Relaxed structures: TiCu8

In TiCu8, one Cu atom in 24 (next to 10 Cu and 2 Ti) was replaced by Mn, Ag or Pt. All runs used one cell of 27 atoms, in which the atoms and the lattice relaxed.

Mn substituting for Cu (next to 10 Cu and 2 Ti) in TiCu8 (I4/mmm), 1 in 24, spin-polarized, relaxed in r2SCAN:
{"group": "Fmm2", "cell": {"a": 10.875, "b": 10.984, "c": 10.989}, "sites": [["Cu", "4a", 0, 0, 0.3292], ["Cu", "8c", 0, 0.1665, 0.1689], ["Cu", "8c", 0, 0.1679, 0.831], ["Cu", "8d", 0.1689, 0, 0.1679], ["Cu", "8d", 0.1698, 0, 0.4998], ["Cu", "8d", 0.1699, 0, 0.834], ["Cu", "16e", 0.1683, 0.1666, 0.3312], ["Cu", "16e", 0.1685, 0.1679, 0.6683], ["Cu", "16e", 0.1707, 0.1659, 0], ["Mn", "4a", 0, 0, 0.6701], ["Ti", "4a", 0, 0, 0.9995], ["Ti", "8c", 0, 0.1668, 0.4998]]}

Mn substituting for Cu (next to 10 Cu and 2 Ti) in TiCu8 (I4/mmm), 1 in 24, spin-polarized, relaxed in PBEsol:
{"group": "Fmm2", "cell": {"a": 10.801, "b": 10.937, "c": 10.846}, "sites": [["Cu", "4a", 0, 0, 0.3256], ["Cu", "8c", 0, 0.1653, 0.8315], ["Cu", "8c", 0, 0.168, 0.1677], ["Cu", "8c", 0, 0.1764, 0.4988], ["Cu", "8d", 0.1679, 0, 0.8311], ["Cu", "8d", 0.1686, 0, 0.1678], ["Cu", "16e", 0.1657, 0.1681, 0.3324], ["Cu", "16e", 0.1666, 0.1689, 0.6695], ["Cu", "16e", 0.1689, 0.1672, 0.0001], ["Mn", "4a", 0, 0, 0.6604], ["Ti", "4a", 0, 0, 0.0002], ["Ti", "8d", 0.1537, 0, 0.506]]}

Ag substituting for Cu (next to 10 Cu and 2 Ti) in TiCu8 (I4/mmm), 1 in 24, relaxed in r2SCAN:
{"group": "Fmm2", "cell": {"a": 10.916, "b": 10.95, "c": 11.086}, "sites": [["Ag", "4a", 0, 0, 0.3293], ["Cu", "4a", 0, 0, 0.6686], ["Cu", "8c", 0, 0.169, 0.8324], ["Cu", "8c", 0, 0.1696, 0.503], ["Cu", "8c", 0, 0.1719, 0.1647], ["Cu", "8d", 0.1659, 0, 0.8301], ["Cu", "8d", 0.1694, 0, 0.1665], ["Cu", "16e", 0.1657, 0.1705, 0.0001], ["Cu", "16e", 0.1667, 0.1677, 0.6682], ["Cu", "16e", 0.1698, 0.1701, 0.3326], ["Ti", "4a", 0, 0, 0.9999], ["Ti", "8d", 0.1721, 0, 0.5025]]}

Ag substituting for Cu (next to 10 Cu and 2 Ti) in TiCu8 (I4/mmm), 1 in 24, relaxed in PBEsol:
{"group": "Fmm2", "cell": {"a": 10.886, "b": 10.895, "c": 11.013}, "sites": [["Ag", "4a", 0, 0, 0.6704], ["Cu", "4a", 0, 0, 0.3314], ["Cu", "8c", 0, 0.166, 0.1693], ["Cu", "8c", 0, 0.1695, 0.8338], ["Cu", "8d", 0.1688, 0, 0.1674], ["Cu", "8d", 0.1695, 0, 0.4972], ["Cu", "8d", 0.1716, 0, 0.8353], ["Cu", "16e", 0.1677, 0.1667, 0.3319], ["Cu", "16e", 0.1699, 0.1659, 0], ["Cu", "16e", 0.17, 0.1696, 0.6674], ["Ti", "4a", 0, 0, 0], ["Ti", "8c", 0, 0.1713, 0.4976]]}

Pt substituting for Cu (next to 10 Cu and 2 Ti) in TiCu8 (I4/mmm), 1 in 24, relaxed in r2SCAN:
{"group": "Fmm2", "cell": {"a": 10.901, "b": 10.949, "c": 11.034}, "sites": [["Cu", "4a", 0, 0, 0.3277], ["Cu", "8c", 0, 0.1672, 0.1691], ["Cu", "8c", 0, 0.1704, 0.8346], ["Cu", "8d", 0.1675, 0, 0.8327], ["Cu", "8d", 0.1676, 0, 0.1676], ["Cu", "8d", 0.1763, 0, 0.496], ["Cu", "16e", 0.1681, 0.1681, 0.0004], ["Cu", "16e", 0.1682, 0.1661, 0.3325], ["Cu", "16e", 0.1707, 0.1691, 0.6689], ["Pt", "4a", 0, 0, 0.6636], ["Ti", "4a", 0, 0, 0.0001], ["Ti", "8c", 0, 0.1617, 0.5008]]}

Pt substituting for Cu (next to 10 Cu and 2 Ti) in TiCu8 (I4/mmm), 1 in 24, relaxed in PBEsol:
{"group": "Fmm2", "cell": {"a": 10.842, "b": 10.917, "c": 10.973}, "sites": [["Cu", "4a", 0, 0, 0.3283], ["Cu", "8c", 0, 0.1671, 0.1688], ["Cu", "8c", 0, 0.1701, 0.8346], ["Cu", "8d", 0.1676, 0, 0.1675], ["Cu", "8d", 0.1676, 0, 0.8329], ["Cu", "8d", 0.1753, 0, 0.4963], ["Cu", "16e", 0.1679, 0.1679, 0.0003], ["Cu", "16e", 0.168, 0.1662, 0.3325], ["Cu", "16e", 0.1704, 0.169, 0.6687], ["Pt", "4a", 0, 0, 0.6636], ["Ti", "4a", 0, 0, 0], ["Ti", "8c", 0, 0.1623, 0.5007]]}
